Computed properties of Cs3RbAg2P2 (Pm)

This crystal was derived from Cs3RbCu2As2 (Pm) by replacing As by P, then replacing Cu by Ag.

We optimised the atoms and lattice with plane-wave r2SCAN in our DFT code, keeping the symmetry. For comparison we relaxed it with the hybrid HSE06 (our DFT code), PBEsol (our DFT code) and the machine-learned potential SevenNet-l3i5.

Computing times, on virtual CPUs of a shared AMD EPYC server
Method | k-points | One run
r2SCAN (our DFT code) | 5×5×4 | 95 s on 1 CPU
PBEsol (our DFT code) | 5×5×4 | 57 s on 1 CPU
r2SCAN+D4+SOC (our DFT code) | 5×5×4 | 80 s on 2 CPUs
HSE06 (our DFT code) | 3×3×3 | 82 s on 1 CPU
SevenNet-l3i5 | n/a | under 1 s on 1 CPU
One run is the wall time to compute the 8-atom cell from scratch, at fixed geometry with those k-points, plus any analysis of its bands, orbitals and charges, which differs between methods. Semilocal runs correct the energies, forces and stresses of HSE06 (our DFT code) for a coarse k-mesh, and a single run's time leaves them out.

The formation energy's elemental references include orthorhombic P. The HSE06 k-mesh is coarse, which can put its gap about 0.05 eV off.

The crystal is monoclinic (Pm). Its primitive cell in POSCAR format:
Cs3RbAg2P2
1.0
0 -2.1004 6.3077
6.2951 0 0
0 6.8426 0.1297
Ag P Rb Cs
2 2 1 3
Direct
0.4899 0.2492 0.8217
0.4899 0.7508 0.8217
0.2594 0 0.5823
0.7111 0.5 0.0661
0.3005 0.5 0.311
0.0278 0 0.0092
0.6798 0 0.345
0.9567 0.5 0.6419

At 0 K, r2SCAN finds no imaginary vibration at the zone centre.

Band gap (eV): r2SCAN gives 1.24, HSE06 gives 1.60, PBEsol gives 0.91
Formation energy (eV/atom): r2SCAN gives −0.417, HSE06 gives −0.331, PBEsol gives −0.324, SevenNet-l3i5 gives −0.320
Volume per atom (Å³): r2SCAN gives 34.18, HSE06 gives 34.78, PBEsol gives 32.49, SevenNet-l3i5 gives 36.03
Bulk modulus (GPa): HSE06 gives 18, PBEsol gives 20, SevenNet-l3i5 gives 13
Harmonic-mean electron mass (m_e): HSE06 gives 0.428
Harmonic-mean hole mass (m_e): r2SCAN gives 1.38, HSE06 gives 1.35, PBEsol gives 1.15
Shear modulus (GPa): HSE06 gives 7, PBEsol gives 8, SevenNet-l3i5 gives 5
Debye temperature from elasticity (K): HSE06 gives 125, PBEsol gives 134, SevenNet-l3i5 gives 113

Local-orbital PBEsol+D3(BJ) in the program SIESTA disagrees on the harmonic-mean electron mass, giving 0.299 m_e.